Relaxed structures: ZrCuAl2

One point defect at a time was put into ZrCuAl2: Cu vacancy; Zr-on-Cu antisite; C interstitial. The perfect cell has 32 atoms. Its lattice was held, and the atoms relaxed.

A neutral Cu vacancy in ZrCuAl2 (P4/mmm), 32-atom cell, relaxed in r2SCAN:
{"group": "I4/mmm", "cell": {"a": 8.09, "c": 15.856}, "sites": [["Al", "16n", 0, 0.2473, 0.1245], ["Al", "16n", 0, 0.2545, 0.373], ["Cu", "2a", 0, 0, 0], ["Cu", "4c", 0, 0.5, 0], ["Cu", "4d", 0, 0.5, 0.25], ["Cu", "4e", 0, 0, 0.2466], ["Zr", "8f", 0.25, 0.25, 0.25], ["Zr", "8h", 0.2468, 0.2468, 0.5]]}

A neutral Cu vacancy in ZrCuAl2 (P4/mmm), 32-atom cell, relaxed in PBEsol:
{"group": "I4/mmm", "cell": {"a": 8.054, "c": 15.744}, "sites": [["Al", "16n", 0, 0.2476, 0.1245], ["Al", "16n", 0, 0.2537, 0.3733], ["Cu", "2a", 0, 0, 0], ["Cu", "4c", 0, 0.5, 0], ["Cu", "4d", 0, 0.5, 0.25], ["Cu", "4e", 0, 0, 0.247], ["Zr", "8f", 0.25, 0.25, 0.25], ["Zr", "8h", 0.2472, 0.2472, 0.5]]}

A neutral Zr-on-Cu antisite in ZrCuAl2 (P4/mmm), 32-atom cell, relaxed in r2SCAN:
{"group": "I4mm", "cell": {"a": 8.09, "c": 15.856}, "sites": [["Al", "8d", 0, 0.2357, 0.6229], ["Al", "8d", 0, 0.2481, 0.377], ["Al", "8d", 0, 0.2504, 0.8779], ["Al", "8d", 0, 0.2971, 0.1255], ["Cu", "2a", 0, 0, 0.0348], ["Cu", "2a", 0, 0, 0.5007], ["Cu", "2a", 0, 0, 0.7473], ["Cu", "4b", 0, 0.5, 0.2598], ["Cu", "4b", 0, 0.5, 0.4966], ["Zr", "2a", 0, 0, 0.2217], ["Zr", "8c", 0.2448, 0.2448, 0.7508], ["Zr", "8c", 0.2463, 0.2463, 0.0021]]}

A neutral Zr-on-Cu antisite in ZrCuAl2 (P4/mmm), 32-atom cell, relaxed in PBEsol:
{"group": "I4mm", "cell": {"a": 8.054, "c": 15.744}, "sites": [["Al", "8d", 0, 0.2369, 0.6234], ["Al", "8d", 0, 0.2488, 0.3771], ["Al", "8d", 0, 0.2494, 0.8779], ["Al", "8d", 0, 0.2926, 0.125], ["Cu", "2a", 0, 0, 0.0323], ["Cu", "2a", 0, 0, 0.5009], ["Cu", "2a", 0, 0, 0.7486], ["Cu", "4b", 0, 0.5, 0.2589], ["Cu", "4b", 0, 0.5, 0.497], ["Zr", "2a", 0, 0, 0.2239], ["Zr", "8c", 0.2455, 0.2455, 0.7508], ["Zr", "8c", 0.2471, 0.2471, 0.0019]]}

A neutral C interstitial in ZrCuAl2 (P4/mmm), 32-atom cell, relaxed in r2SCAN:
{"group": "Immm", "cell": {"a": 8.09, "b": 8.09, "c": 15.856}, "sites": [["Al", "4i", 0, 0, 0.1267], ["Al", "4i", 0, 0, 0.3684], ["Al", "4j", 0, 0.5, 0.1262], ["Al", "4j", 0, 0.5, 0.3751], ["Al", "16o", 0.2445, 0.2524, 0.3734], ["C", "2d", 0, 0.5, 0], ["Cu", "4g", 0, 0.2417, 0], ["Cu", "4h", 0, 0.2596, 0.5], ["Cu", "8l", 0, 0.2483, 0.2468], ["Zr", "4e", 0.2475, 0, 0], ["Zr", "4f", 0.2366, 0, 0.5], ["Zr", "8m", 0.2467, 0.5, 0.249]]}

A neutral C interstitial in ZrCuAl2 (P4/mmm), 32-atom cell, relaxed in PBEsol:
{"group": "Immm", "cell": {"a": 8.054, "b": 8.054, "c": 15.744}, "sites": [["Al", "4i", 0, 0, 0.1265], ["Al", "4i", 0, 0, 0.3685], ["Al", "4j", 0, 0.5, 0.1271], ["Al", "4j", 0, 0.5, 0.3751], ["Al", "16o", 0.2449, 0.2521, 0.3736], ["C", "2d", 0, 0.5, 0], ["Cu", "4g", 0, 0.2433, 0], ["Cu", "4h", 0, 0.2595, 0.5], ["Cu", "8l", 0, 0.2488, 0.2469], ["Zr", "4e", 0.2473, 0, 0], ["Zr", "4f", 0.2364, 0, 0.5], ["Zr", "8m", 0.2473, 0.5, 0.2492]]}
